Computed properties of InBiGaAlSb4 (Aem2)

This crystal was built from In2GaAlSb4 (I-42m; itself made from InAlSb2 by substitution) by replacing 50% of the In by Bi in an ordered pattern, then rearranging the Al and Ga atoms into a pattern of space group Aem2.

How was it computed?
VASP relaxed the cell in r2SCAN, with PBE PAW potentials (Al, Ga_d, In_d, Sb, Bi_d), a 450 eV cutoff, Gaussian smearing of 0.1 eV. A copy was also relaxed with PBEsol (VASP) and the machine-learned potential PET-OMAD-S.

Computing times, on virtual CPUs of a shared Intel Xeon server
Method | k-points | One run
r2SCAN (VASP) | 4×4×3 | 3.9 min on 4 CPUs
PBEsol (VASP) | 4×4×3 | 3.2 min on 2 CPUs
r2SCAN+rVV10 (VASP) | 4×4×3 | 18 min on 2 CPUs
HSEsol (VASP) | 2×2×2 | 4.4 min on 12 CPUs
PET-OMAD-S | n/a | under 1 s on 1 CPU
One run is the wall time to compute the 16-atom cell from scratch, at fixed geometry with those k-points, plus any analysis of its bands, orbitals and charges, which differs between methods.

The density of states is a broadened average over interpolated bands, and can be 20% or more from the value at the Fermi level itself.

What does the calculation predict?
Formation energy (eV/atom): r2SCAN gives −0.045, PBEsol gives 0.062, PET-OMAD-S gives 0.048
Volume per atom (Å³): r2SCAN gives 34.17, PBEsol gives 33.63, PET-OMAD-S gives 33.46
Density of states within 0.4 eV of E_F (states/eV per atom): r2SCAN gives 0.20, PBEsol gives 0.26

It has no band gap in r2SCAN.

What is known of its stability?
At 0 K, PET-OMAD-S finds almost no stiffness against one strain.

Where are the atoms?
The crystal is orthorhombic (Aem2). Its primitive cell in fractional coordinates:
a, b, c = 8.035, 8.035, 9.082 Å; α, β, γ = 90°, 90°, 68.8°
Al 0.4999 0.4999 0
Al 0.9999 0.9999 0
Ga 0.0001 0.0001 0.5
Ga 0.5001 0.5001 0.5
Bi 0.4998 0.9998 0.7534
Bi 0.9998 0.4998 0.2466
In 0.0001 0.5001 0.747
In 0.5001 0.0001 0.253
Sb 0.9036 0.8766 0.7492
Sb 0.4036 0.3766 0.2508
Sb 0.3592 0.8592 0.0175
Sb 0.8607 0.3607 0.5102
Sb 0.3766 0.4036 0.7492
Sb 0.8766 0.9036 0.2508
Sb 0.8592 0.3592 0.9825
Sb 0.3607 0.8607 0.4898